Relaxed structures: In2Ge2O7

In In2Ge2O7, one In atom in 6 was replaced by Zr or Ag. All runs used one cell of 33 atoms, in which the atoms and the lattice relaxed.

In2Ge2O7 (C2/m), relaxed in r2SCAN:
{"group": "C2/m", "cell": {"a": 6.7, "b": 8.825, "c": 4.944, "beta": 102.47}, "sites": [["Ge", "4i", 0.2339, 0, 0.407], ["In", "4g", 0, 0.3072, 0], ["O", "2c", 0, 0, 0.5], ["O", "4i", 0.0913, 0.5, 0.2731], ["O", "8j", 0.2399, 0.1654, 0.2116]]}

In2Ge2O7 (C2/m), relaxed in r2SCAN+D3(BJ):
{"group": "C2/m", "cell": {"a": 6.688, "b": 8.791, "c": 4.934, "beta": 102.36}, "sites": [["Ge", "4i", 0.2345, 0, 0.4078], ["In", "4g", 0, 0.3066, 0], ["O", "2c", 0, 0, 0.5], ["O", "4i", 0.091, 0.5, 0.2725], ["O", "8j", 0.2405, 0.166, 0.2127]]}

Zr substituting for In in In2Ge2O7 (C2/m), 1 in 6, relaxed in r2SCAN:
{"group": "C2", "cell": {"a": 13.35, "b": 8.761, "c": 7.46, "beta": 93.39}, "sites": [["Ge", "4c", 0.076, 0.669, 0.7979], ["Ge", "4c", 0.1032, 0.1742, 0.882], ["Ge", "4c", 0.2205, 0.1675, 0.4425], ["In", "2b", 0, 0.9661, 0.5], ["In", "4c", 0.1592, 0.8428, 0.1763], ["In", "4c", 0.1947, 0.4576, 0.165], ["O", "2a", 0, 0.2282, 0], ["O", "4c", 0.0034, 0.8229, 0.2673], ["O", "4c", 0.0321, 0.5024, 0.6979], ["O", "4c", 0.0587, 0.1641, 0.6552], ["O", "4c", 0.1071, 0.6429, 0.0286], ["O", "4c", 0.1429, 0.3297, 0.3909], ["O", "4c", 0.1552, 0.9971, 0.3948], ["O", "4c", 0.1605, 0.0012, 0.9495], ["O", "4c", 0.1886, 0.3247, 0.9259], ["O", "4c", 0.1941, 0.7225, 0.7181], ["O", "4c", 0.2186, 0.6543, 0.3437], ["Zr", "2b", 0, 0.3597, 0.5]]}

Zr substituting for In in In2Ge2O7 (C2/m), 1 in 6, relaxed in PBEsol:
{"group": "C2", "cell": {"a": 13.358, "b": 8.76, "c": 7.461, "beta": 93.1}, "sites": [["Ge", "4c", 0.0764, 0.669, 0.7997], ["Ge", "4c", 0.1032, 0.175, 0.8813], ["Ge", "4c", 0.2194, 0.1673, 0.4425], ["In", "2b", 0, 0.9661, 0.5], ["In", "4c", 0.1587, 0.8416, 0.1769], ["In", "4c", 0.1967, 0.4562, 0.1654], ["O", "2a", 0, 0.2332, 0], ["O", "4c", 0.0029, 0.8241, 0.2663], ["O", "4c", 0.0349, 0.5021, 0.6954], ["O", "4c", 0.0599, 0.165, 0.6528], ["O", "4c", 0.106, 0.6408, 0.0321], ["O", "4c", 0.1415, 0.3299, 0.3884], ["O", "4c", 0.1549, 0.9947, 0.3961], ["O", "4c", 0.1594, 0.0003, 0.9499], ["O", "4c", 0.1893, 0.3262, 0.9245], ["O", "4c", 0.196, 0.7246, 0.722], ["O", "4c", 0.2185, 0.6534, 0.3439], ["Zr", "2b", 0, 0.3606, 0.5]]}

Zr substituting for In in In2Ge2O7 (C2/m), 1 in 6, relaxed in r2SCAN+D3(BJ):
{"group": "C2", "cell": {"a": 13.297, "b": 8.731, "c": 7.451, "beta": 93.31}, "sites": [["Ge", "4c", 0.0754, 0.6687, 0.7993], ["Ge", "4c", 0.1031, 0.1746, 0.8815], ["Ge", "4c", 0.2211, 0.167, 0.4429], ["In", "2b", 0, 0.9656, 0.5], ["In", "4c", 0.1591, 0.8434, 0.1762], ["In", "4c", 0.1943, 0.4572, 0.1652], ["O", "2a", 0, 0.2303, 0], ["O", "4c", 0.0031, 0.824, 0.2662], ["O", "4c", 0.0309, 0.5022, 0.699], ["O", "4c", 0.0586, 0.164, 0.655], ["O", "4c", 0.1064, 0.6425, 0.0298], ["O", "4c", 0.1434, 0.3298, 0.3919], ["O", "4c", 0.1556, 0.9961, 0.3963], ["O", "4c", 0.1604, 0.0014, 0.9494], ["O", "4c", 0.1886, 0.3258, 0.9247], ["O", "4c", 0.1943, 0.7213, 0.7201], ["O", "4c", 0.2178, 0.6542, 0.3439], ["Zr", "2b", 0, 0.3598, 0.5]]}

Ag substituting for In in In2Ge2O7 (C2/m), 1 in 6, relaxed in r2SCAN:
{"group": "C2", "cell": {"a": 12.836, "b": 8.928, "c": 7.446, "beta": 90.27}, "sites": [["Ag", "2b", 0, 0.6477, 0.5], ["Ge", "4c", 0.0673, 0.3288, 0.213], ["Ge", "4c", 0.1129, 0.8423, 0.1237], ["Ge", "4c", 0.2124, 0.8312, 0.5261], ["In", "2b", 0, 0.0339, 0.5], ["In", "4c", 0.1575, 0.5237, 0.8348], ["In", "4c", 0.1672, 0.1432, 0.8375], ["O", "2a", 0, 0.8678, 0], ["O", "4c", 0.0022, 0.4969, 0.2597], ["O", "4c", 0.0086, 0.1715, 0.7302], ["O", "4c", 0.074, 0.8478, 0.352], ["O", "4c", 0.1102, 0.3314, 0.9899], ["O", "4c", 0.1462, 0.659, 0.5904], ["O", "4c", 0.1569, 0.9957, 0.6133], ["O", "4c", 0.1708, 0.6738, 0.0584], ["O", "4c", 0.182, 0.2932, 0.3298], ["O", "4c", 0.1835, 0.0027, 0.0642], ["O", "4c", 0.2225, 0.3342, 0.6816]]}

Ag substituting for In in In2Ge2O7 (C2/m), 1 in 6, relaxed in PBEsol:
{"group": "C2", "cell": {"a": 12.81, "b": 8.978, "c": 7.443, "beta": 90.98}, "sites": [["Ag", "2b", 0, 0.647, 0.5], ["Ge", "4c", 0.0665, 0.3292, 0.2135], ["Ge", "4c", 0.1146, 0.8424, 0.125], ["Ge", "4c", 0.2102, 0.8311, 0.5239], ["In", "2b", 0, 0.0348, 0.5], ["In", "4c", 0.1573, 0.5236, 0.8346], ["In", "4c", 0.1674, 0.1437, 0.8383], ["O", "2a", 0, 0.8705, 0], ["O", "4c", 0.0024, 0.4982, 0.2609], ["O", "4c", 0.0095, 0.1713, 0.7305], ["O", "4c", 0.0739, 0.8466, 0.3547], ["O", "4c", 0.11, 0.3321, 0.9897], ["O", "4c", 0.1463, 0.6572, 0.5901], ["O", "4c", 0.1568, 0.9963, 0.6142], ["O", "4c", 0.1704, 0.6727, 0.0578], ["O", "4c", 0.1803, 0.29, 0.3368], ["O", "4c", 0.1833, 0.0051, 0.0655], ["O", "4c", 0.2262, 0.3343, 0.6872]]}

Ag substituting for In in In2Ge2O7 (C2/m), 1 in 6, relaxed in r2SCAN+D3(BJ):
{"group": "C2", "cell": {"a": 12.802, "b": 8.887, "c": 7.44, "beta": 90.26}, "sites": [["Ag", "2b", 0, 0.6464, 0.5], ["Ge", "4c", 0.0676, 0.3291, 0.2125], ["Ge", "4c", 0.1128, 0.8424, 0.1243], ["Ge", "4c", 0.2124, 0.8309, 0.5256], ["In", "2b", 0, 0.0345, 0.5], ["In", "4c", 0.1576, 0.5244, 0.8344], ["In", "4c", 0.1671, 0.1427, 0.8377], ["O", "2a", 0, 0.8688, 0], ["O", "4c", 0.0028, 0.4982, 0.2587], ["O", "4c", 0.0084, 0.1714, 0.7306], ["O", "4c", 0.0739, 0.8475, 0.3524], ["O", "4c", 0.1103, 0.3317, 0.9894], ["O", "4c", 0.1465, 0.6575, 0.5889], ["O", "4c", 0.1569, 0.9959, 0.6132], ["O", "4c", 0.1707, 0.6734, 0.0588], ["O", "4c", 0.1826, 0.2925, 0.3288], ["O", "4c", 0.1834, 0.0035, 0.0654], ["O", "4c", 0.222, 0.3342, 0.6814]]}
